Relaxed structures: Mo5Ru3Ni2

Hydrostatic pressure was applied to Mo5Ru3Ni2. The atoms and the lattice relaxed at each pressure.

Mo5Ru3Ni2 (Cm), unstable to distortion according to a learned potential, relaxed in PBEsol:
{"group": "Cm", "cell": {"a": 9.941, "b": 2.692, "c": 10.319, "beta": 93.65}, "sites": [["Mo", "2a", 0.0305, 0, 0.159], ["Mo", "2a", 0.069, 0.5, 0.6251], ["Mo", "2a", 0.1755, 0, 0.4131], ["Mo", "2a", 0.4293, 0, 0.3779], ["Mo", "2a", 0.4664, 0.5, 0.838], ["Ni", "2a", 0.1428, 0.5, 0.9791], ["Ni", "2a", 0.3562, 0, 0.018], ["Ru", "2a", 0.2307, 0, 0.7869], ["Ru", "2a", 0.2653, 0.5, 0.2086], ["Ru", "2a", 0.3343, 0.5, 0.5943]]}

Mo5Ru3Ni2 (Cm), unstable to distortion according to a learned potential, relaxed in r2SCAN+rVV10:
{"group": "Cm", "cell": {"a": 9.972, "b": 2.696, "c": 10.345, "beta": 93.52}, "sites": [["Mo", "2a", 0.03, 0, 0.1577], ["Mo", "2a", 0.0692, 0.5, 0.6256], ["Mo", "2a", 0.1764, 0, 0.4133], ["Mo", "2a", 0.4293, 0, 0.3771], ["Mo", "2a", 0.4665, 0.5, 0.8392], ["Ni", "2a", 0.1434, 0.5, 0.9788], ["Ni", "2a", 0.355, 0, 0.0182], ["Ru", "2a", 0.2311, 0, 0.7871], ["Ru", "2a", 0.2645, 0.5, 0.2081], ["Ru", "2a", 0.3346, 0.5, 0.5949]]}

Mo5Ru3Ni2 (Cm), unstable to distortion according to a learned potential, relaxed in HSE06:
{"group": "Cm", "cell": {"a": 9.898, "b": 2.691, "c": 10.372, "beta": 93.27}, "sites": [["Mo", "2a", 0.031, 0, 0.1584], ["Mo", "2a", 0.0693, 0.5, 0.6259], ["Mo", "2a", 0.1776, 0, 0.4148], ["Mo", "2a", 0.4288, 0, 0.3758], ["Mo", "2a", 0.4656, 0.5, 0.8381], ["Ni", "2a", 0.1415, 0.5, 0.9778], ["Ni", "2a", 0.3565, 0, 0.0189], ["Ru", "2a", 0.2306, 0, 0.7856], ["Ru", "2a", 0.2644, 0.5, 0.2098], ["Ru", "2a", 0.3347, 0.5, 0.595]]}

Mo5Ru3Ni2 (Cm), at 2.5 GPa, relaxed in r2SCAN:
{"group": "Cm", "cell": {"a": 9.967, "b": 2.695, "c": 10.344, "beta": 93.51}, "sites": [["Mo", "2a", 0.03, 0, 0.1578], ["Mo", "2a", 0.0692, 0.5, 0.6255], ["Mo", "2a", 0.1764, 0, 0.4133], ["Mo", "2a", 0.4294, 0, 0.3771], ["Mo", "2a", 0.4665, 0.5, 0.8391], ["Ni", "2a", 0.1433, 0.5, 0.9788], ["Ni", "2a", 0.3551, 0, 0.0181], ["Ru", "2a", 0.2309, 0, 0.7871], ["Ru", "2a", 0.2645, 0.5, 0.2082], ["Ru", "2a", 0.3346, 0.5, 0.5949]]}

Mo5Ru3Ni2 (Cm), at 2.5 GPa, relaxed in PBEsol:
{"group": "Cm", "cell": {"a": 9.915, "b": 2.684, "c": 10.285, "beta": 93.65}, "sites": [["Mo", "2a", 0.0304, 0, 0.1589], ["Mo", "2a", 0.0689, 0.5, 0.6251], ["Mo", "2a", 0.1754, 0, 0.413], ["Mo", "2a", 0.4293, 0, 0.3779], ["Mo", "2a", 0.4665, 0.5, 0.8382], ["Ni", "2a", 0.1431, 0.5, 0.9792], ["Ni", "2a", 0.3559, 0, 0.018], ["Ru", "2a", 0.2309, 0, 0.7872], ["Ru", "2a", 0.2652, 0.5, 0.2084], ["Ru", "2a", 0.3344, 0.5, 0.5943]]}

Mo5Ru3Ni2 (Cm), at 2.5 GPa, relaxed in r2SCAN+rVV10:
{"group": "Cm", "cell": {"a": 9.947, "b": 2.688, "c": 10.311, "beta": 93.53}, "sites": [["Mo", "2a", 0.0299, 0, 0.1576], ["Mo", "2a", 0.0691, 0.5, 0.6256], ["Mo", "2a", 0.1763, 0, 0.4132], ["Mo", "2a", 0.4294, 0, 0.3772], ["Mo", "2a", 0.4666, 0.5, 0.8394], ["Ni", "2a", 0.1436, 0.5, 0.9789], ["Ni", "2a", 0.3548, 0, 0.0181], ["Ru", "2a", 0.2311, 0, 0.7873], ["Ru", "2a", 0.2645, 0.5, 0.2079], ["Ru", "2a", 0.3346, 0.5, 0.5949]]}

Mo5Ru3Ni2 (Cm), at 2.5 GPa, relaxed in HSE06:
{"group": "Cm", "cell": {"a": 9.873, "b": 2.683, "c": 10.337, "beta": 93.29}, "sites": [["Mo", "2a", 0.031, 0, 0.1583], ["Mo", "2a", 0.069, 0.5, 0.6258], ["Mo", "2a", 0.1774, 0, 0.4146], ["Mo", "2a", 0.4289, 0, 0.376], ["Mo", "2a", 0.4658, 0.5, 0.8384], ["Ni", "2a", 0.1418, 0.5, 0.9779], ["Ni", "2a", 0.3563, 0, 0.0188], ["Ru", "2a", 0.2308, 0, 0.7858], ["Ru", "2a", 0.2643, 0.5, 0.2095], ["Ru", "2a", 0.3347, 0.5, 0.595]]}

Mo5Ru3Ni2 (Cm), at 5 GPa, relaxed in r2SCAN:
{"group": "Cm", "cell": {"a": 9.941, "b": 2.687, "c": 10.31, "beta": 93.53}, "sites": [["Mo", "2a", 0.0299, 0, 0.1577], ["Mo", "2a", 0.0691, 0.5, 0.6255], ["Mo", "2a", 0.1763, 0, 0.4132], ["Mo", "2a", 0.4294, 0, 0.3772], ["Mo", "2a", 0.4666, 0.5, 0.8392], ["Ni", "2a", 0.1435, 0.5, 0.9789], ["Ni", "2a", 0.355, 0, 0.0181], ["Ru", "2a", 0.231, 0, 0.7873], ["Ru", "2a", 0.2645, 0.5, 0.208], ["Ru", "2a", 0.3347, 0.5, 0.5949]]}

Mo5Ru3Ni2 (Cm), at 5 GPa, relaxed in PBEsol:
{"group": "Cm", "cell": {"a": 9.89, "b": 2.677, "c": 10.252, "beta": 93.66}, "sites": [["Mo", "2a", 0.0303, 0, 0.1588], ["Mo", "2a", 0.0688, 0.5, 0.625], ["Mo", "2a", 0.1753, 0, 0.4129], ["Mo", "2a", 0.4294, 0, 0.3779], ["Mo", "2a", 0.4666, 0.5, 0.8384], ["Ni", "2a", 0.1432, 0.5, 0.9792], ["Ni", "2a", 0.3558, 0, 0.018], ["Ru", "2a", 0.2309, 0, 0.7873], ["Ru", "2a", 0.2652, 0.5, 0.2082], ["Ru", "2a", 0.3344, 0.5, 0.5943]]}

Mo5Ru3Ni2 (Cm), at 5 GPa, relaxed in r2SCAN+rVV10:
{"group": "Cm", "cell": {"a": 9.921, "b": 2.681, "c": 10.278, "beta": 93.54}, "sites": [["Mo", "2a", 0.0298, 0, 0.1575], ["Mo", "2a", 0.069, 0.5, 0.6255], ["Mo", "2a", 0.1761, 0, 0.4131], ["Mo", "2a", 0.4295, 0, 0.3772], ["Mo", "2a", 0.4667, 0.5, 0.8395], ["Ni", "2a", 0.1438, 0.5, 0.9789], ["Ni", "2a", 0.3546, 0, 0.0181], ["Ru", "2a", 0.2312, 0, 0.7875], ["Ru", "2a", 0.2645, 0.5, 0.2078], ["Ru", "2a", 0.3347, 0.5, 0.5949]]}

Mo5Ru3Ni2 (Cm), at 5 GPa, relaxed in HSE06:
{"group": "Cm", "cell": {"a": 9.849, "b": 2.676, "c": 10.303, "beta": 93.3}, "sites": [["Mo", "2a", 0.0309, 0, 0.1582], ["Mo", "2a", 0.069, 0.5, 0.6257], ["Mo", "2a", 0.1773, 0, 0.4145], ["Mo", "2a", 0.4289, 0, 0.3761], ["Mo", "2a", 0.4659, 0.5, 0.8385], ["Ni", "2a", 0.1421, 0.5, 0.978], ["Ni", "2a", 0.3561, 0, 0.0188], ["Ru", "2a", 0.2309, 0, 0.786], ["Ru", "2a", 0.2643, 0.5, 0.2092], ["Ru", "2a", 0.3347, 0.5, 0.595]]}

Mo5Ru3Ni2 (Cm), at 7.5 GPa, relaxed in r2SCAN:
{"group": "Cm", "cell": {"a": 9.916, "b": 2.68, "c": 10.278, "beta": 93.53}, "sites": [["Mo", "2a", 0.0298, 0, 0.1576], ["Mo", "2a", 0.069, 0.5, 0.6254], ["Mo", "2a", 0.1761, 0, 0.4131], ["Mo", "2a", 0.4295, 0, 0.3773], ["Mo", "2a", 0.4667, 0.5, 0.8394], ["Ni", "2a", 0.1437, 0.5, 0.979], ["Ni", "2a", 0.3548, 0, 0.0181], ["Ru", "2a", 0.2311, 0, 0.7875], ["Ru", "2a", 0.2645, 0.5, 0.2078], ["Ru", "2a", 0.3347, 0.5, 0.5948]]}

Mo5Ru3Ni2 (Cm), at 7.5 GPa, relaxed in PBEsol:
{"group": "Cm", "cell": {"a": 9.866, "b": 2.67, "c": 10.221, "beta": 93.66}, "sites": [["Mo", "2a", 0.0303, 0, 0.1587], ["Mo", "2a", 0.0688, 0.5, 0.625], ["Mo", "2a", 0.1752, 0, 0.4128], ["Mo", "2a", 0.4295, 0, 0.3779], ["Mo", "2a", 0.4667, 0.5, 0.8385], ["Ni", "2a", 0.1434, 0.5, 0.9793], ["Ni", "2a", 0.3556, 0, 0.0179], ["Ru", "2a", 0.231, 0, 0.7875], ["Ru", "2a", 0.2652, 0.5, 0.2081], ["Ru", "2a", 0.3344, 0.5, 0.5943]]}

Mo5Ru3Ni2 (Cm), at 7.5 GPa, relaxed in r2SCAN+rVV10:
{"group": "Cm", "cell": {"a": 9.897, "b": 2.674, "c": 10.247, "beta": 93.55}, "sites": [["Mo", "2a", 0.0298, 0, 0.1574], ["Mo", "2a", 0.069, 0.5, 0.6254], ["Mo", "2a", 0.176, 0, 0.413], ["Mo", "2a", 0.4295, 0, 0.3773], ["Mo", "2a", 0.4668, 0.5, 0.8397], ["Ni", "2a", 0.1439, 0.5, 0.979], ["Ni", "2a", 0.3545, 0, 0.018], ["Ru", "2a", 0.2313, 0, 0.7877], ["Ru", "2a", 0.2645, 0.5, 0.2076], ["Ru", "2a", 0.3347, 0.5, 0.5949]]}

Mo5Ru3Ni2 (Cm), at 7.5 GPa, relaxed in HSE06:
{"group": "Cm", "cell": {"a": 9.826, "b": 2.669, "c": 10.271, "beta": 93.32}, "sites": [["Mo", "2a", 0.0307, 0, 0.1581], ["Mo", "2a", 0.069, 0.5, 0.6257], ["Mo", "2a", 0.1771, 0, 0.4143], ["Mo", "2a", 0.429, 0, 0.3762], ["Mo", "2a", 0.466, 0.5, 0.8387], ["Ni", "2a", 0.1423, 0.5, 0.9781], ["Ni", "2a", 0.3559, 0, 0.0187], ["Ru", "2a", 0.231, 0, 0.7863], ["Ru", "2a", 0.2642, 0.5, 0.209], ["Ru", "2a", 0.3348, 0.5, 0.595]]}

Mo5Ru3Ni2 (Cm), at 10 GPa, relaxed in r2SCAN:
{"group": "Cm", "cell": {"a": 9.892, "b": 2.673, "c": 10.247, "beta": 93.54}, "sites": [["Mo", "2a", 0.0298, 0, 0.1576], ["Mo", "2a", 0.0689, 0.5, 0.6254], ["Mo", "2a", 0.176, 0, 0.413], ["Mo", "2a", 0.4296, 0, 0.3773], ["Mo", "2a", 0.4668, 0.5, 0.8395], ["Ni", "2a", 0.1438, 0.5, 0.979], ["Ni", "2a", 0.3547, 0, 0.018], ["Ru", "2a", 0.2312, 0, 0.7876], ["Ru", "2a", 0.2645, 0.5, 0.2077], ["Ru", "2a", 0.3347, 0.5, 0.5948]]}

Mo5Ru3Ni2 (Cm), at 10 GPa, relaxed in PBEsol:
{"group": "Cm", "cell": {"a": 9.842, "b": 2.663, "c": 10.191, "beta": 93.67}, "sites": [["Mo", "2a", 0.0302, 0, 0.1586], ["Mo", "2a", 0.0687, 0.5, 0.6249], ["Mo", "2a", 0.1751, 0, 0.4127], ["Mo", "2a", 0.4296, 0, 0.378], ["Mo", "2a", 0.4668, 0.5, 0.8387], ["Ni", "2a", 0.1435, 0.5, 0.9793], ["Ni", "2a", 0.3555, 0, 0.0179], ["Ru", "2a", 0.2311, 0, 0.7877], ["Ru", "2a", 0.2652, 0.5, 0.2079], ["Ru", "2a", 0.3344, 0.5, 0.5943]]}

Mo5Ru3Ni2 (Cm), at 10 GPa, relaxed in r2SCAN+rVV10:
{"group": "Cm", "cell": {"a": 9.873, "b": 2.667, "c": 10.217, "beta": 93.56}, "sites": [["Mo", "2a", 0.0297, 0, 0.1574], ["Mo", "2a", 0.0689, 0.5, 0.6254], ["Mo", "2a", 0.1759, 0, 0.4129], ["Mo", "2a", 0.4296, 0, 0.3774], ["Mo", "2a", 0.4669, 0.5, 0.8398], ["Ni", "2a", 0.1441, 0.5, 0.979], ["Ni", "2a", 0.3544, 0, 0.018], ["Ru", "2a", 0.2313, 0, 0.7878], ["Ru", "2a", 0.2645, 0.5, 0.2075], ["Ru", "2a", 0.3347, 0.5, 0.5948]]}

Mo5Ru3Ni2 (Cm), at 10 GPa, relaxed in HSE06:
{"group": "Cm", "cell": {"a": 9.804, "b": 2.662, "c": 10.241, "beta": 93.33}, "sites": [["Mo", "2a", 0.0306, 0, 0.158], ["Mo", "2a", 0.0689, 0.5, 0.6256], ["Mo", "2a", 0.177, 0, 0.4142], ["Mo", "2a", 0.4291, 0, 0.3763], ["Mo", "2a", 0.4661, 0.5, 0.8388], ["Ni", "2a", 0.1424, 0.5, 0.9782], ["Ni", "2a", 0.3557, 0, 0.0186], ["Ru", "2a", 0.231, 0, 0.7865], ["Ru", "2a", 0.2642, 0.5, 0.2087], ["Ru", "2a", 0.3348, 0.5, 0.595]]}
